Relaxed structures: GeSi3

In GeSi3, one Ge atom in 6 (site 1 of 3) was replaced by Al, P or In. All runs used one cell of 24 atoms, in which the atoms and the lattice relaxed.

GeSi3 (Pm), relaxed in PBEsol (GPAW):
{"group": "Pm", "cell": {"a": 6.736, "b": 3.89, "c": 9.509, "beta": 90.02}, "sites": [["Ge", "1a", 0.0009, 0, 0.7498], ["Ge", "1a", 0.6664, 0, 0.0845], ["Ge", "1b", 0.4994, 0.5, 0.4991], ["Si", "1a", 0.0005, 0, 0.4967], ["Si", "1a", 0.3288, 0, 0.167], ["Si", "1a", 0.3291, 0, 0.4139], ["Si", "1a", 0.6632, 0, 0.832], ["Si", "1b", 0.1669, 0.5, 0.0842], ["Si", "1b", 0.1701, 0.5, 0.8363], ["Si", "1b", 0.4992, 0.5, 0.7526], ["Si", "1b", 0.8376, 0.5, 0.4156], ["Si", "1b", 0.8379, 0.5, 0.1683]]}

GeSi3 (Pm), relaxed in PBE (CP2K):
{"group": "Pm", "cell": {"a": 6.783, "b": 3.917, "c": 9.577, "beta": 90.01}, "sites": [["Ge", "1a", 0.0011, 0, 0.7498], ["Ge", "1a", 0.6665, 0, 0.0848], ["Ge", "1b", 0.4991, 0.5, 0.4988], ["Si", "1a", 0.0007, 0, 0.4962], ["Si", "1a", 0.328, 0, 0.1672], ["Si", "1a", 0.3282, 0, 0.4134], ["Si", "1a", 0.6627, 0, 0.8319], ["Si", "1b", 0.1669, 0.5, 0.0843], ["Si", "1b", 0.1707, 0.5, 0.8368], ["Si", "1b", 0.499, 0.5, 0.753], ["Si", "1b", 0.8384, 0.5, 0.4152], ["Si", "1b", 0.8386, 0.5, 0.1685]]}

Al substituting for Ge (site 1 of 3) in GeSi3 (Pm), 1 in 6, relaxed in PBEsol (GPAW):
24
Lattice="6.7336 3.8864 -0.0038 -6.7336 3.8864 0.0038 -0.0054 3.8864 9.5791" pbc="T T T"
Si -1.136 1.93 0.814
Ge -4.492 3.886 0.804
Ge 2.259 3.886 0.775
Si -1.136 5.843 0.814
Si 1.097 1.958 1.603
Si -2.217 3.886 1.613
Si 4.504 3.886 1.636
Si 1.097 5.815 1.603
Si -2.221 3.886 3.969
Si -5.64 5.831 3.957
Si 1.094 5.828 3.954
Si -2.215 7.773 3.97
Si 0.006 7.773 4.724
Si -0.002 3.886 4.764
Ge -3.367 5.832 4.796
Ge 3.366 5.827 4.792
Al -0.009 7.773 7.144
Ge -0.023 3.886 7.184
Si -3.359 5.821 7.213
Si 3.374 5.838 7.209
Si -1.157 5.826 8.045
Si -4.47 7.773 7.975
Si 2.278 7.773 7.973
Si -1.157 9.72 8.045

Al substituting for Ge (site 1 of 3) in GeSi3 (Pm), 1 in 6, relaxed in PBE (CP2K):
24
Lattice="6.7841 3.9122 -0.0048 -6.7841 3.9122 0.0048 -0.0068 3.9122 9.6425" pbc="T T T"
Si -1.144 1.944 0.818
Ge -4.525 3.912 0.813
Ge 2.275 3.912 0.784
Si -1.144 5.881 0.818
Si 1.098 1.969 1.617
Si -2.229 3.912 1.625
Si 4.545 3.912 1.643
Si 1.098 5.855 1.617
Si -2.232 3.912 3.99
Si -5.69 5.867 3.983
Si 1.094 5.87 3.978
Si -2.224 7.824 3.989
Si -0.004 3.912 4.788
Ge -3.391 5.872 4.824
Ge 3.393 5.865 4.819
Si 0.002 7.824 4.762
Ge -0.026 3.912 7.232
Al -0.008 7.824 7.195
Si -3.384 5.859 7.266
Si 3.4 5.878 7.262
Si -4.5 7.824 8.027
Si 2.293 7.824 8.024
Si -1.17 5.871 8.1
Si -1.17 9.777 8.1

P substituting for Ge (site 1 of 3) in GeSi3 (Pm), 1 in 6, relaxed in PBEsol (GPAW):
24
Lattice="6.7223 3.882 0.0042 -6.7223 3.882 -0.0042 0.0061 3.882 9.4063" pbc="T T T"
Si -1.111 1.962 0.776
Ge -4.477 3.882 0.801
Ge 2.223 3.882 0.829
Si -1.111 5.802 0.776
Si 4.534 3.882 1.521
Si 1.08 1.922 1.603
Si -2.21 3.882 1.562
Si 1.08 5.842 1.603
Si -2.206 3.882 3.892
Si -5.638 5.817 3.947
Si -2.197 7.764 3.89
Si 1.084 5.829 3.951
Si -0.005 3.882 4.663
Ge -3.354 5.824 4.671
Ge 3.368 5.822 4.675
Si -0.007 7.764 4.738
Ge 0.019 3.882 7.045
Si -3.361 5.84 7.064
Si 3.361 5.806 7.068
P 0.003 7.764 7.071
Si -1.132 5.846 7.833
Si -4.449 7.764 7.825
Si 2.261 7.764 7.824
Si -1.132 9.682 7.833

P substituting for Ge (site 1 of 3) in GeSi3 (Pm), 1 in 6, relaxed in PBE (CP2K):
24
Lattice="6.7691 3.9062 0.0031 -6.7691 3.9062 -0.0031 0.0046 3.9062 9.4755" pbc="T T T"
Si -1.119 1.974 0.782
Ge -4.508 3.906 0.81
Ge 2.239 3.906 0.834
Si -1.119 5.839 0.782
Si 4.57 3.906 1.537
Si 1.082 1.935 1.616
Si -2.22 3.906 1.575
Si 1.082 5.878 1.616
Si -2.216 3.906 3.915
Si -2.209 7.812 3.917
Si -5.684 5.854 3.972
Si 1.086 5.864 3.975
Si -0.007 3.906 4.694
Ge -3.377 5.859 4.706
Ge 3.392 5.86 4.709
Si -0.01 7.812 4.766
Ge 0.017 3.906 7.096
Si 3.385 5.842 7.124
Si -3.384 5.877 7.121
P -0.001 7.812 7.121
Si -1.146 5.883 7.896
Si -4.476 7.812 7.884
Si 2.28 7.812 7.88
Si -1.146 9.742 7.896

In substituting for Ge (site 1 of 3) in GeSi3 (Pm), 1 in 6, spin-polarized, relaxed in PBEsol (GPAW):
24
Lattice="6.7856 3.8863 -0.0154 -6.7856 3.8863 0.0154 -0.0218 3.8863 9.6219" pbc="T T T"
Ge -4.526 3.886 0.825
Ge 2.286 3.886 0.773
Si -1.149 1.921 0.852
Si -1.149 5.852 0.852
Si 1.107 1.965 1.593
Si -2.243 3.886 1.628
Si 1.107 5.808 1.593
Si 4.519 3.886 1.657
Si 1.11 5.814 3.95
Si -2.243 3.886 3.993
Si -5.676 5.845 3.965
Si -2.252 7.773 3.997
Si 0 7.773 4.636
Si -0.014 3.886 4.776
Ge -3.4 5.829 4.823
Ge 3.385 5.83 4.808
Ge -0.016 3.886 7.209
Si -3.4 5.825 7.25
Si 3.386 5.834 7.234
In -0.02 7.773 7.152
Si -4.515 7.773 8.031
Si 2.345 7.773 8.023
Si -1.226 5.763 8.126
Si -1.226 9.782 8.126

In substituting for Ge (site 1 of 3) in GeSi3 (Pm), 1 in 6, spin-polarized, relaxed in r2SCAN (VASP):
24
Lattice="6.7795 3.8904 -0.0126 -6.7795 3.8904 0.0126 -0.0177 3.8904 9.6243" pbc="T T T"
Si -1.148 1.923 0.85
Ge -4.522 3.89 0.821
Ge 2.283 3.89 0.781
Si -1.148 5.858 0.85
Si 1.107 1.965 1.594
Si -2.241 3.89 1.627
Si 1.107 5.816 1.594
Si 4.518 3.89 1.66
Si -2.24 3.89 3.994
Si -5.67 5.85 3.963
Si 1.109 5.822 3.951
Si -2.249 7.781 3.995
Si 0.002 7.781 4.635
Si -0.012 3.89 4.776
Ge -3.395 5.835 4.821
Ge 3.385 5.836 4.808
Ge -0.014 3.89 7.211
Si -3.395 5.832 7.248
Si 3.384 5.84 7.235
In -0.016 7.781 7.157
Si -4.508 7.781 8.031
Si 2.358 7.781 8.036
Si -1.224 5.761 8.129
Si -1.224 9.8 8.129

In substituting for Ge (site 1 of 3) in GeSi3 (Pm), 1 in 6, spin-polarized, relaxed in PBE (CP2K):
24
Lattice="6.8581 3.9037 -0.0168 -6.8581 3.9037 0.0168 -0.0238 3.9037 9.702" pbc="T T T"
Ge -4.573 3.904 0.837
Ge 2.313 3.904 0.782
Si -1.158 1.93 0.864
Si -1.158 5.878 0.864
Si 1.112 1.974 1.608
Si -2.265 3.904 1.646
Si 1.112 5.833 1.608
Si 4.568 3.904 1.668
Si -2.262 3.904 4.024
Si 1.116 5.843 3.977
Si -5.742 5.868 3.994
Si -2.271 7.807 4.019
Si -0.011 7.807 4.659
Si -0.017 3.904 4.802
Ge 3.421 5.855 4.844
Ge -3.437 5.856 4.861
In -0.008 7.807 7.205
Ge -0.009 3.904 7.265
Si -3.435 5.846 7.319
Si 3.423 5.865 7.302
Si -4.556 7.807 8.1
Si 2.373 7.807 8.091
Si -1.258 5.787 8.207
Si -1.258 9.828 8.207
